Relaxed structures: YB2

In strained YB2, one B atom in 16 was replaced by C, N or Cl. All runs used one cell of 24 atoms, in which the atoms and the lattice normal to the strained plane relaxed.

YB2 (P6/mmm), under -1% of biaxial strain in the (0001) plane, relaxed in PBE (Quantum ESPRESSO):
{"group": "P6/mmm", "cell": {"a": 3.263, "c": 3.874}, "sites": [["B", "2d", "1/3", "2/3", 0.5], ["Y", "1a", 0, 0, 0]]}

C substituting for B in YB2 (P6/mmm), under -1% of biaxial strain in the (0001) plane, 1 in 16, relaxed in PBE (Quantum ESPRESSO):
{"group": "P-6m2", "cell": {"a": 6.526, "c": 7.735}, "sites": [["B", "1b", 0, 0, 0.5], ["B", "1e", "2/3", "1/3", 0], ["B", "1f", "2/3", "1/3", 0.5], ["B", "3j", 0.1643, 0.3285, 0], ["B", "3j", 0.5022, 0.0045, 0], ["B", "3k", 0.1667, 0.3334, 0.5], ["B", "3k", 0.5006, 0.0012, 0.5], ["C", "1a", 0, 0, 0], ["Y", "2h", "1/3", "2/3", 0.251], ["Y", "6n", 0.3308, 0.1654, 0.2506]]}

N substituting for B in YB2 (P6/mmm), under -1% of biaxial strain in the (0001) plane, 1 in 16, relaxed in PBE (Quantum ESPRESSO):
24
Lattice="-6.5259 0 0 3.2629 -5.6516 0 0 0 7.7216" pbc="T T T"
Y -1.616 -2.8 0.038
Y -0.018 -0.031 0.038
B -1.675 -4.688 1.945
B 1.608 -4.693 1.945
B -3.263 -3.771 1.945
B 0.067 -3.751 1.945
N 0.237 -2.024 1.945
B -3.292 -1.877 1.945
B -4.878 -1.014 1.945
B -1.937 -0.769 1.945
Y -0.041 -5.631 3.937
Y -1.616 -2.8 3.853
Y 1.612 -2.818 3.898
Y -0.018 -0.031 3.853
B -1.677 -4.687 5.806
B 1.64 -4.702 5.806
B -3.271 -3.766 5.806
B -0.023 -3.742 5.806
B -3.268 -1.901 5.806
B -0.019 -1.876 5.806
B -4.931 -0.94 5.806
B -1.638 -0.942 5.806
Y -0.041 -5.631 7.676
Y 1.612 -2.818 7.714

Cl substituting for B in YB2 (P6/mmm), under -1% of biaxial strain in the (0001) plane, 1 in 16, relaxed in PBE (Quantum ESPRESSO):
{"group": "P-6m2", "cell": {"a": 6.526, "c": 7.896}, "sites": [["B", "1b", 0, 0, 0.5], ["B", "1e", "2/3", "1/3", 0], ["B", "1f", "2/3", "1/3", 0.5], ["B", "3j", 0.2126, 0.4253, 0], ["B", "3j", 0.5012, 0.0024, 0], ["B", "3k", 0.1625, 0.3251, 0.5], ["B", "3k", 0.5039, 0.0077, 0.5], ["Cl", "1a", 0, 0, 0], ["Y", "2h", "1/3", "2/3", 0.2745], ["Y", "6n", 0.3352, 0.1676, 0.2538]]}
